Relaxed structures: Sc3GaC

In Sc3GaC, every Ga atom was replaced by Al, Cd or In. Each began in the structure of Sc3GaC, and the atoms and the lattice relaxed within its symmetry.

Sc3InC (Pm-3m), relaxed in PBE (VASP):
{"group": "Pm-3m", "cell": {"a": 4.557}, "sites": [["C", "1b", 0.5, 0.5, 0.5], ["In", "1a", 0, 0, 0], ["Sc", "3c", 0, 0.5, 0.5]]}

Sc3AlC (Pm-3m), held on the lattice of Sc3GaC, relaxed in PBE (VASP):
{"group": "Pm-3m", "cell": {"a": 4.483}, "sites": [["Al", "1a", 0, 0, 0], ["C", "1b", 0.5, 0.5, 0.5], ["Sc", "3c", 0, 0.5, 0.5]]}
